Relaxed structures: Cd6HgTe7

In Cd6HgTe7, one Te atom in 14 (site 1 of 7) was replaced by S, Sb or Bi. All runs used one cell of 28 atoms, in which the atoms and the lattice relaxed.

S substituting for Te (site 1 of 7) in Cd6HgTe7 (P1), 1 in 14, relaxed in r2SCAN:
28
Lattice="-7.6322 2.3054 -0.0058 -0.0013 9.2173 0 1.3764 4.6084 -13.7209" pbc="T T T"
Cd -6.25 6.925 -13.698
Te -1.411 9.175 -13.166
Te -1.403 13.862 -13.115
Cd -2.133 11.499 -11.735
Cd -2.031 6.932 -11.532
Te -4.87 6.958 -11.221
Te -4.933 11.478 -11.245
Cd -5.805 9.211 -9.754
Cd -5.585 13.831 -9.819
S -0.719 6.914 -9.3
Te -0.724 11.523 -9.287
Cd -1.338 4.773 -7.966
Cd -1.37 9.058 -7.984
Te -4.115 4.646 -7.388
Te -4.163 9.184 -7.424
Cd -4.831 6.923 -5.857
Cd -4.793 11.516 -5.944
Te 0.003 4.641 -5.461
Te 0.025 9.182 -5.504
Cd -0.678 2.287 -4.034
Cd -0.663 6.928 -3.932
Te -3.45 11.516 -3.455
Te -3.445 6.922 -3.389
Hg -4.171 4.586 -1.932
Hg -4.131 9.247 -1.895
Te -6.974 4.6 -1.526
Te -6.94 9.228 -1.459
Cd -0.013 4.598 -0.01

S substituting for Te (site 1 of 7) in Cd6HgTe7 (P1), 1 in 14, relaxed in PBEsol:
28
Lattice="-7.555 2.2826 -0.0062 -0.0016 9.1251 0.0003 1.3616 4.5618 -13.5786" pbc="T T T"
Cd -6.191 6.856 -13.555
Te -1.398 9.082 -13.03
Te -1.392 13.722 -12.979
Cd -2.11 11.383 -11.611
Cd -2.01 6.861 -11.412
Te -4.82 6.89 -11.105
Te -4.882 11.362 -11.128
Cd -5.748 9.119 -9.654
Cd -5.529 13.693 -9.72
S -0.712 6.844 -9.202
Te -0.717 11.408 -9.186
Cd -1.325 4.726 -7.882
Cd -1.357 8.966 -7.901
Te -4.075 4.599 -7.313
Te -4.121 9.091 -7.348
Cd -4.743 11.4 -5.884
Cd -4.783 6.853 -5.798
Te 0.003 4.594 -5.403
Te 0.027 9.09 -5.447
Cd -0.672 2.264 -3.993
Cd -0.656 6.86 -3.892
Te -3.409 6.853 -3.355
Te -3.416 11.401 -3.42
Hg -4.129 4.541 -1.914
Hg -4.093 9.153 -1.878
Te -6.906 4.554 -1.511
Te -6.872 9.136 -1.442
Cd -0.014 4.552 -0.008

Sb substituting for Te (site 1 of 7) in Cd6HgTe7 (P1), 1 in 14, relaxed in r2SCAN:
28
Lattice="-7.6976 2.2872 0.0185 0.008 9.1751 0.0003 1.4371 4.5883 -13.946" pbc="T T T"
Cd -6.26 6.87 -13.909
Cd -6.254 11.471 -13.895
Te -1.359 9.17 -13.451
Te -1.357 13.764 -13.467
Cd -2.019 6.871 -11.885
Cd -2.039 11.473 -11.942
Te -4.847 6.884 -11.46
Te -4.834 11.468 -11.442
Cd -5.572 13.772 -9.959
Cd -5.626 9.17 -9.941
Sb -0.653 6.877 -9.493
Te -0.671 11.468 -9.445
Cd -1.394 4.663 -7.963
Cd -1.354 9.098 -7.952
Te -4.193 4.565 -7.471
Te -4.159 9.178 -7.481
Cd -4.902 6.883 -5.998
Cd -4.889 11.448 -5.951
Te 0.008 4.573 -5.481
Te 0.018 9.187 -5.461
Cd -0.681 6.874 -3.979
Cd -0.695 2.3 -3.941
Te -3.487 6.875 -3.527
Te -3.485 11.467 -3.485
Hg -4.191 4.605 -1.973
Hg -4.194 9.152 -1.985
Te -6.992 4.586 -1.462
Te -6.995 9.165 -1.483

Sb substituting for Te (site 1 of 7) in Cd6HgTe7 (P1), 1 in 14, relaxed in PBEsol:
28
Lattice="-7.6179 2.2607 0.0171 0.0113 9.0803 -0.0001 1.4221 4.5419 -13.8015" pbc="T T T"
Cd 1.42 4.536 -13.78
Cd -6.192 11.353 -13.75
Te -1.347 9.074 -13.31
Te -1.342 13.622 -13.328
Cd -2.001 6.799 -11.764
Cd -2.013 11.356 -11.814
Te -4.797 6.814 -11.341
Te -4.781 11.35 -11.325
Cd -5.514 13.63 -9.856
Cd -5.56 9.078 -9.839
Sb -0.643 6.806 -9.393
Te -0.66 11.349 -9.345
Cd -1.378 4.612 -7.882
Cd -1.333 9.009 -7.869
Te -4.147 4.512 -7.396
Te -4.109 9.08 -7.408
Cd -4.849 6.809 -5.941
Cd -4.835 11.325 -5.893
Te 0.009 4.523 -5.428
Te 0.021 9.092 -5.404
Cd -0.686 2.277 -3.898
Cd -0.674 6.802 -3.94
Te -3.45 6.802 -3.494
Te -3.445 11.347 -3.451
Hg -4.148 4.555 -1.954
Hg -4.151 9.056 -1.967
Te -6.923 9.068 -1.47
Te -6.92 4.536 -1.444

Bi substituting for Te (site 1 of 7) in Cd6HgTe7 (P1), 1 in 14, relaxed in r2SCAN:
28
Lattice="-7.7037 2.2881 0.0262 0.0098 9.185 0.0005 1.4528 4.5933 -14.0093" pbc="T T T"
Cd -6.244 11.487 -13.957
Cd -6.237 16.057 -13.97
Te -1.339 13.761 -13.554
Te -1.345 9.193 -13.527
Cd -2.023 6.87 -12.02
Cd -2.024 11.489 -12.002
Te -4.841 6.881 -11.51
Te -4.82 11.5 -11.501
Cd -5.541 9.191 -10.005
Cd -5.562 13.786 -9.99
Bi -0.646 6.882 -9.547
Te -0.662 11.479 -9.491
Cd -1.403 4.619 -7.945
Cd -1.352 9.153 -7.93
Te -4.207 4.562 -7.493
Te -4.166 9.189 -7.498
Cd -4.904 6.884 -6.02
Cd -4.893 11.459 -5.96
Te 0.016 4.57 -5.48
Te 0.024 9.202 -5.451
Cd -0.68 6.878 -3.986
Cd -0.691 2.304 -3.927
Te -3.488 6.879 -3.551
Te -3.495 2.297 -3.495
Hg -4.193 4.616 -1.99
Hg -4.199 9.156 -2.013
Te -6.996 9.173 -1.485
Te -6.99 4.591 -1.445

Bi substituting for Te (site 1 of 7) in Cd6HgTe7 (P1), 1 in 14, relaxed in PBEsol:
28
Lattice="-7.6354 2.2659 0.0204 0.0085 9.0917 0.0007 1.4293 4.5461 -13.8461" pbc="T T T"
Cd -6.201 11.37 -13.796
Cd 1.436 13.628 -13.834
Te -1.343 9.097 -13.367
Te -1.34 13.623 -13.398
Cd -2.027 6.799 -11.879
Cd -2.014 11.373 -11.861
Te -4.809 6.811 -11.385
Te -4.782 11.381 -11.37
Cd -5.496 9.095 -9.887
Cd -5.523 13.646 -9.881
Bi -0.641 6.815 -9.437
Te -0.661 11.362 -9.382
Cd -1.399 4.568 -7.858
Cd -1.347 9.066 -7.837
Te -4.174 4.515 -7.411
Te -4.128 9.098 -7.413
Cd -4.864 6.816 -5.957
Cd -4.857 11.343 -5.894
Te 0.013 4.524 -5.423
Te 0.02 9.109 -5.387
Cd -0.689 2.284 -3.882
Cd -0.681 6.806 -3.943
Te -3.465 2.274 -3.458
Te -3.461 6.81 -3.514
Hg -4.158 4.569 -1.967
Hg -4.166 9.064 -1.991
Te -6.937 9.08 -1.474
Te -6.928 4.545 -1.433
